Computed properties of Pb3MgSnSe5 (R-3m)

Pb3MgSnSe5 was built from Pb3CdSnSe5 (R3m; itself made from Pb4SnSe5 by substitution) by replacing Cd by Mg, then rearranging the Mg and Sn atoms into a pattern of space group R-3m.

How was it computed?
We optimised the atoms and lattice with plane-wave r2SCAN in VASP, keeping the symmetry. We then ran the hybrid HSE06 (VASP) on the result.

Computing times, on virtual CPUs of a shared Intel Xeon server
Method | k-points | One run
r2SCAN (VASP) | 9×9×9 | 15 min on 16 CPUs
MS1 (VASP) | 9×9×9 | 16 min on 16 CPUs
HSE06 (VASP) | 4×4×4 | 3.8 h on 16 CPUs
One run is the wall time to compute the 20-atom cell from scratch, at fixed geometry with those k-points, plus any analysis of its bands, orbitals and charges, which differs between methods. Semilocal runs correct the energies, forces and stresses of HSE06 (VASP) for a coarse k-mesh, and a single run's time leaves them out.

Spin-orbit coupling is left out of the properties listed below, though the crystal holds Pb. The HSE06 k-mesh is coarse, which can put its gap about 0.05 eV off.

Where are the atoms?
The crystal is trigonal (R-3m). Its primitive cell in extended XYZ format, in Å:
20
Lattice="4.2432 0 0 -2.1216 -3.6747 0 2.1216 1.2249 -34.9973" pbc="T T T"
Se 0 -2.45 -18.852
Se 2.122 -1.225 -1.395
Se 4.243 0 -26.258
Se 0 -2.45 -8.76
Se 2.122 -1.225 -22.582
Se 4.243 0 -5.083
Se 2.122 -1.225 -32.86
Se 4.243 0 -15.979
Se 0 -2.45 -29.987
Se 2.122 -1.225 -12.447
Mg 4.243 0 -31.415
Mg 2.122 -1.225 -17.424
Sn 0 -2.45 -14.172
Sn 0 -2.45 -34.668
Pb 2.122 -1.225 -28.089
Pb 4.243 0 -10.595
Pb 0 -2.45 -24.42
Pb 2.122 -1.225 -6.921
Pb 4.243 0 -20.751
Pb 0 -2.45 -3.248

What does the calculation predict?
Property | r2SCAN | HSE06
Band gap (eV) | 0.33 | 0.46
Formation energy (eV/atom) | −0.746 | n/a
Volume per atom (Å³) | 27.29 | n/a
Harmonic-mean electron mass (m_e) | 0.265 | n/a

In r2SCAN the gap is indirect; the valence edge is mainly Se p and Pb s; the conduction edge is mainly Pb p and Se s. PBEsol in the program VASP disagrees on the band gap, giving 0.00 eV.

What is known of its stability?
At 0 K, the machine-learned potential PET-OMat-S finds no imaginary vibration in a supercell of 80 atoms. In r2SCAN another ordering, of space group R-3m, lies 4 meV/atom lower.